Trigonal SrSiO3 from first principles

SrSiO3 was modelled from BaSiO3 (R-3m) by replacing Ba by Sr.

Structure relaxed by HSE06 in the program VASP. Also run on that structure: TASK (VASP). Relaxed separately: r2SCAN (VASP) and the machine-learned potential SevenNet-l3i5+D3(BJ).

Computing times, on virtual CPUs of a shared Intel Xeon server
Method | k-points | One run
HSE06 (VASP) | 3×3×3 | 6.2 min on 12 CPUs
r2SCAN (VASP) | 5×5×5 | 4.4 min on 1 CPU
TASK (VASP) | 5×5×5 | 3 min on 1 CPU
revTPSS (VASP) | 5×5×5 | 4.9 min on 1 CPU
r2SCANh (VASP) | 3×3×3 | 3.7 min on 12 CPUs
HSE06+BSE (VASP) | 4×4×4 | 10 min on 16 CPUs
SevenNet-l3i5+D3(BJ) | n/a | 1.3 s on 1 CPU
One run is the wall time to compute the 15-atom cell from scratch, at fixed geometry with those k-points, plus any analysis of its bands, orbitals and charges, which differs between methods. Semilocal runs correct the energies, forces and stresses of HSE06 (VASP) for a coarse k-mesh, and a single run's time leaves them out. The time of a method with +BSE in its name includes its semilocal bands and screening, but not the run whose gap it borrows.

TASK is a meta-GGA for band gaps, whose exchange depends strongly on the kinetic energy density, with LDA correlation. The HSE06 k-mesh is coarse, which can put its gap about 0.05 eV off.

Property | HSE06 | r2SCAN | SevenNet-l3i5+D3(BJ) | TASK
Band gap (eV) | 6.45 | 5.37 | n/a | 6.83
Formation energy (eV/atom) | −2.938 | −3.094 | −2.928 | n/a
Volume per atom (Å³) | 10.68 | 10.72 | 10.62 | n/a
Bulk modulus (GPa) | n/a | n/a | 129 | n/a
Harmonic-mean electron mass (m_e) | 0.428 | 0.445 | n/a | 0.482
Harmonic-mean hole mass (m_e) | 1.34 | 1.38 | n/a | 1.43

In HSE06 the gap is indirect; the conduction edge is mainly Si s and O s. Excitons were added by the Bethe-Salpeter equation (HSE06+BSE, in VASP), on PBEsol bands moved rigidly to the gap of HSE06. The equation's k-mesh and limited bands can put its refractive index 5% off, or 10% near the absorption edge. HSE06's gap is often 1 to 3 eV too narrow in a wide-gap crystal, and about 1 eV in a thin film, which puts the excitons too low by as much, and an index up to 15% too high. In HSE06+BSE, the mean refractive index at 589 nm is 1.90.

A sample of this composition has been made, with a cell that fits P21/c (Machida et al., 1982).

At 0 K, SevenNet-l3i5+D3(BJ) finds no imaginary vibration in a supercell of 60 atoms.

The crystal is trigonal, R-3m (No. 166, hexagonal axes), with a = 5.317 Å, c = 19.633 Å. Its sites are O 9e (0, 1/2, 0), 18h (0.1857, 0.3714, 0.1087); Si 3b (0, 0, 1/2), 6c (0, 0, 0.3800); Sr 3a (0, 0, 0), 6c (0, 0, 0.2133).